Crystal record: LiPtNiF6 (P42nm)

The starting structure is that of LiNiRhF6 (P42nm), with Rh replaced by Pt.

Method
VASP relaxed the atoms and the lattice in PBE+U, with PBE PAW potentials (Li_sv, F, Ni_pv, Pt), a 520 eV cutoff, Gaussian smearing of 0.05 eV, U = 6.2 eV on Ni d and 5×5×2 k-points along the computed cell's own vectors. r2SCAN was run once at that geometry, with no U, from the same starting spins. The spins are collinear and spin–orbit coupling is left out, so no moment has an orbital part. An atom's moment is the part within a sphere round it, so the atoms' moments needn't add up to the cell's. In a test, such moments on V to Ni lay typically 0.2 to 0.4 μB from measured ordered moments. In a test, a search of spin orders like the one below ended with antiparallel spins for three in four known antiferromagnets, and with parallel ones for seven in eight ferromagnets.

Computing times, on virtual CPUs of a shared Intel Xeon server
Method | k-points | Work | Runs | Total CPU time
PBE+U (VASP) | 5×5×2 | 1 cell of 18 atoms, relaxed | 6 | 77 min
r2SCAN (VASP) | 5×5×2 | 1 cell of 18 atoms, fixed geometry | 1 | 46 min
A total includes any relaxation, mostly from another method's geometry, and further runs for band edges, spin states, other properties or references, whose cells and meshes can differ.

A machine-learned potential finds that the relaxed structure, once disturbed, distorts and gains about 10 meV per atom or more. The PBE+U formation energy is against the pure elements, each relaxed by the same method but with no U on Ni. It includes the fitted corrections of Wang et al. (2021) that the Materials Project uses: −0.462 eV for each F and −2.541 eV for each Ni. In a test on known compounds, such values lay typically 0.05 eV per atom from measured enthalpies, and over 0.18 in one case of ten. It doesn't show whether the crystal is stable against other compounds.

Results
Property | Method and value
Net spin moment of the 18-atom cell | PBE+U gives 2.00 μB, r2SCAN gives 2.01 μB
Formation energy | PBE+U gives −2.133 eV/atom
Volume | PBE+U gives 11.92 Å³ per atom

In PBE+U the state given has antiparallel spins that don't cancel, and a gap at the computed k-points. Its spins started with sizes of 3 μB on Ni. The crystal was first relaxed from a start with parallel spins, and one other pattern of signs was then tried at that geometry. The first state is the one given. The other had antiparallel spins that cancel, and lay 17 meV per atom of Ni above it. An order that wasn't tried may lie lower. The relaxation kept the symmetry of the atoms and their starting spins. Any distortions of under 0.02 Å were then averaged out.

Structure
The crystal is tetragonal (P42nm). Its 18-atom cell in fractional coordinates:
a, b, c = 4.678, 4.678, 9.803 Å; α, β, γ = 90°, 90°, 90°
Li 0.5 0.5 0.5063
Li 0 0 0.0063
F 0.1974 0.8026 0.5065
F 0.8026 0.1974 0.5065
F 0.3026 0.3026 0.0065
F 0.6974 0.6974 0.0065
F 0.1997 0.8003 0.1613
F 0.8003 0.1997 0.1613
F 0.3003 0.3003 0.6613
F 0.6997 0.6997 0.6613
F 0.8007 0.1993 0.831
F 0.1993 0.8007 0.831
F 0.6993 0.6993 0.331
F 0.3007 0.3007 0.331
Ni 0.5 0.5 0.1638
Ni 0 0 0.6638
Pt 0.5 0.5 0.8323
Pt 0 0 0.3323

Spin moments in μB, in the same order of atoms:
PBE+U: 0.00 0.00 −0.05 −0.05 −0.05 −0.05 −0.05 −0.05 −0.05 −0.05 0.02 0.02 0.02 0.02 1.83 1.83 −0.66 −0.66
r2SCAN: 0.00 0.00 −0.02 −0.02 −0.02 −0.02 −0.03 −0.03 −0.03 −0.03 0.03 0.03 0.03 0.03 1.75 1.75 −0.69 −0.69